Relaxed structures: AlBN2

Films of AlBN2 with (11-20) faces were cut to different thicknesses. Each has the bulk's composition, and bare surfaces. Indices refer to the conventional cell of the ordered crystal (R3m). On the cubic axes of the simpler crystal in which B and Al aren't told apart, (11-20) is of the type {110}. The in-plane lattice was held at the bulk's, and all atoms relaxed.

The (11-20) surface of AlBN2 (R3m), 5.7 Å film, relaxed in PBEsol:
16
Lattice="4.9515 0.0006 0 -1.6357 4.6491 0 0 0 17.2701" pbc="T T F"
N -0.572 2.403 6.278
Al 3.962 0.687 6.499
B 0.693 2.938 6.745
N 0.793 4.426 6.717
B 1.471 0.661 7.348
N 1.728 2.12 7.364
N 0.149 0.113 7.834
Al 3.381 2.925 7.754
N -0.669 2.438 9.436
Al 4.199 0.601 9.516
B 0.654 2.985 9.922
N 0.91 4.445 9.906
B 1.511 0.614 10.525
N 1.61 2.102 10.553
Al 3.144 3.012 10.771
N 0.246 0.079 10.992

The (11-20) surface of AlBN2 (R3m), 8.5 Å film, relaxed in PBEsol:
24
Lattice="4.9515 0.0006 0 -1.6357 4.6491 0 0 0 20.1169" pbc="T T F"
N -0.543 2.417 6.348
Al 4.091 0.655 6.518
N 0.861 4.5 6.841
B 0.659 3.014 6.921
Al 3.318 2.905 7.786
N 0.187 0.056 7.868
N 1.559 2.246 7.943
B 1.626 0.538 7.973
Al 4.112 0.552 9.334
N -0.7 2.373 9.307
B 0.74 2.873 9.412
N 0.68 4.606 9.424
B 1.558 0.549 10.704
N 1.498 2.282 10.692
N 0.118 0.049 10.81
Al 3.294 2.876 10.783
B 0.809 2.863 12.144
N -0.631 2.38 12.249
N 0.741 4.571 12.174
Al 4.136 0.581 12.331
B 1.477 0.689 13.196
N 1.679 2.176 13.276
Al 3.273 2.98 13.599
N 0.275 0.092 13.769

The (11-20) surface of AlBN2 (R3m), 11.4 Å film, relaxed in PBEsol:
32
Lattice="4.9515 0.0006 0 -1.6357 4.6491 0 0 0 22.9636" pbc="T T F"
N -0.585 2.393 5.983
Al 3.947 0.675 6.181
B 0.682 2.923 6.448
N 0.78 4.413 6.421
B 1.459 0.648 7.048
N 1.718 2.107 7.063
N 0.13 0.096 7.521
Al 3.378 2.904 7.483
Al 4.153 0.585 9.143
N -0.649 2.44 9.135
B 0.679 3.004 9.596
N 0.843 4.488 9.577
B 1.498 0.684 10.226
N 1.667 2.165 10.243
N 0.166 0.115 10.679
Al 3.345 2.908 10.686
Al 4.163 0.583 12.277
N -0.652 2.44 12.284
B 0.68 3.009 12.738
N 0.849 4.49 12.721
B 1.497 0.679 13.368
N 1.661 2.164 13.386
N 0.169 0.115 13.829
Al 3.335 2.909 13.821
N -0.688 2.42 15.443
Al 4.196 0.58 15.481
B 0.641 2.973 15.915
N 0.9 4.431 15.9
B 1.5 0.599 16.516
N 1.598 2.088 16.542
Al 3.129 3 16.783
N 0.232 0.068 16.981

The (11-20) surface of AlBN2 (R3m), 14.2 Å film, relaxed in PBEsol:
40
Lattice="4.9515 0.0006 0 -1.6357 4.6491 0 0 0 25.8104" pbc="T T F"
N -0.507 2.418 6.067
Al 4.025 0.698 6.266
N 0.853 4.447 6.535
B 0.749 2.954 6.562
B 1.532 0.67 7.192
N 1.773 2.139 7.216
Al 3.443 2.932 7.549
N 0.193 0.115 7.6
Al 4.197 0.571 9.217
N -0.653 2.434 9.209
N 0.858 4.515 9.683
B 0.625 3.051 9.756
N 0.154 0.046 10.716
Al 3.239 2.891 10.693
B 1.593 0.511 10.825
N 1.477 2.256 10.795
Al 4.07 0.539 12.154
N -0.753 2.359 12.166
B 0.691 2.864 12.255
N 0.636 4.598 12.273
N 1.454 2.274 13.537
N 0.065 0.034 13.644
B 1.509 0.539 13.555
Al 3.252 2.864 13.657
B 0.776 2.836 14.985
N 0.659 4.581 15.015
Al 4.057 0.566 15.117
N -0.664 2.371 15.095
B 1.443 0.727 16.055
N 1.676 2.19 16.127
N 0.165 0.109 16.601
Al 3.379 2.896 16.593
N -0.625 2.44 18.211
Al 4.261 0.608 18.262
B 0.714 2.995 18.618
N 0.955 4.464 18.594
B 1.567 0.629 19.249
N 1.671 2.122 19.276
Al 3.207 3.022 19.545
N 0.311 0.093 19.744
